Relaxed structures: Pt3Ag5

Shear strain was applied to Pt3Ag5 between [100] and [010]. The strain is the decrease of the right angle between them, in hundredths of a radian. Only the atoms relaxed in the strained cells.

Pt3Ag5 (Cmmm), relaxed in HSE06:
{"group": "Cmmm", "cell": {"a": 8.01, "b": 8.372, "c": 3.945}, "sites": [["Ag", "2b", 0, 0.5, 0], ["Ag", "4e", 0.25, 0.25, 0], ["Ag", "4j", 0, 0.2535, 0.5], ["Pt", "2a", 0, 0, 0], ["Pt", "4h", 0.2394, 0, 0.5]]}

Pt3Ag5 (Cmmm), +2.25% shear strain between [100] and [010], relaxed in r2SCAN:
{"group": "P2/m", "cell": {"a": 5.678, "b": 3.978, "c": 5.807, "beta": 92.19}, "sites": [["Ag", "1c", 0, 0, 0.5], ["Ag", "1d", 0.5, 0, 0], ["Ag", "1g", 0.5, 0, 0.5], ["Ag", "2n", 0.2545, 0.5, 0.7461], ["Pt", "1a", 0, 0, 0], ["Pt", "2n", 0.2411, 0.5, 0.2408]]}

Pt3Ag5 (Cmmm), +2.25% shear strain between [100] and [010], relaxed in PBEsol:
{"group": "P2/m", "cell": {"a": 5.614, "b": 3.947, "c": 5.742, "beta": 91.71}, "sites": [["Ag", "1c", 0, 0, 0.5], ["Ag", "1d", 0.5, 0, 0], ["Ag", "1g", 0.5, 0, 0.5], ["Ag", "2n", 0.2539, 0.5, 0.7466], ["Pt", "1a", 0, 0, 0], ["Pt", "2n", 0.2423, 0.5, 0.242]]}

Pt3Ag5 (Cmmm), +2.25% shear strain between [100] and [010], relaxed in HSE06:
{"group": "P2/m", "cell": {"a": 5.728, "b": 3.946, "c": 5.858, "beta": 92.56}, "sites": [["Ag", "1c", 0, 0, 0.5], ["Ag", "1d", 0.5, 0, 0], ["Ag", "1g", 0.5, 0, 0.5], ["Ag", "2n", 0.254, 0.5, 0.747], ["Pt", "1a", 0, 0, 0], ["Pt", "2n", 0.2394, 0.5, 0.2393]]}

Pt3Ag5 (Cmmm), +4.5% shear strain between [100] and [010], relaxed in r2SCAN:
{"group": "P2/m", "cell": {"a": 5.614, "b": 3.978, "c": 5.872, "beta": 92.19}, "sites": [["Ag", "1c", 0, 0, 0.5], ["Ag", "1d", 0.5, 0, 0], ["Ag", "1g", 0.5, 0, 0.5], ["Ag", "2n", 0.2549, 0.5, 0.7463], ["Pt", "1a", 0, 0, 0], ["Pt", "2n", 0.2411, 0.5, 0.2406]]}

Pt3Ag5 (Cmmm), +4.5% shear strain between [100] and [010], relaxed in PBEsol:
{"group": "P2/m", "cell": {"a": 5.551, "b": 3.947, "c": 5.806, "beta": 91.71}, "sites": [["Ag", "1c", 0, 0, 0.5], ["Ag", "1d", 0.5, 0, 0], ["Ag", "1g", 0.5, 0, 0.5], ["Ag", "2n", 0.2543, 0.5, 0.7468], ["Pt", "1a", 0, 0, 0], ["Pt", "2n", 0.2423, 0.5, 0.2418]]}

Pt3Ag5 (Cmmm), +4.5% shear strain between [100] and [010], relaxed in HSE06:
{"group": "P2/m", "cell": {"a": 5.663, "b": 3.946, "c": 5.923, "beta": 92.57}, "sites": [["Ag", "1c", 0, 0, 0.5], ["Ag", "1d", 0.5, 0, 0], ["Ag", "1g", 0.5, 0, 0.5], ["Ag", "2n", 0.2545, 0.5, 0.7474], ["Pt", "1a", 0, 0, 0], ["Pt", "2n", 0.2395, 0.5, 0.2392]]}

Pt3Ag5 (Cmmm), +6.75% shear strain between [100] and [010], relaxed in r2SCAN:
{"group": "P2/m", "cell": {"a": 5.549, "b": 3.978, "c": 5.937, "beta": 92.19}, "sites": [["Ag", "1c", 0, 0, 0.5], ["Ag", "1d", 0.5, 0, 0], ["Ag", "1g", 0.5, 0, 0.5], ["Ag", "2n", 0.2553, 0.5, 0.7466], ["Pt", "1a", 0, 0, 0], ["Pt", "2n", 0.241, 0.5, 0.2404]]}

Pt3Ag5 (Cmmm), +6.75% shear strain between [100] and [010], relaxed in PBEsol:
{"group": "P2/m", "cell": {"a": 5.487, "b": 3.947, "c": 5.87, "beta": 91.71}, "sites": [["Ag", "1c", 0, 0, 0.5], ["Ag", "1d", 0.5, 0, 0], ["Ag", "1g", 0.5, 0, 0.5], ["Ag", "2n", 0.2546, 0.5, 0.747], ["Pt", "1a", 0, 0, 0], ["Pt", "2n", 0.2423, 0.5, 0.2415]]}

Pt3Ag5 (Cmmm), +6.75% shear strain between [100] and [010], relaxed in HSE06:
{"group": "P2/m", "cell": {"a": 5.597, "b": 3.946, "c": 5.988, "beta": 92.57}, "sites": [["Ag", "1c", 0, 0, 0.5], ["Ag", "1d", 0.5, 0, 0], ["Ag", "1g", 0.5, 0, 0.5], ["Ag", "2n", 0.255, 0.5, 0.7479], ["Pt", "1a", 0, 0, 0], ["Pt", "2n", 0.2396, 0.5, 0.2392]]}
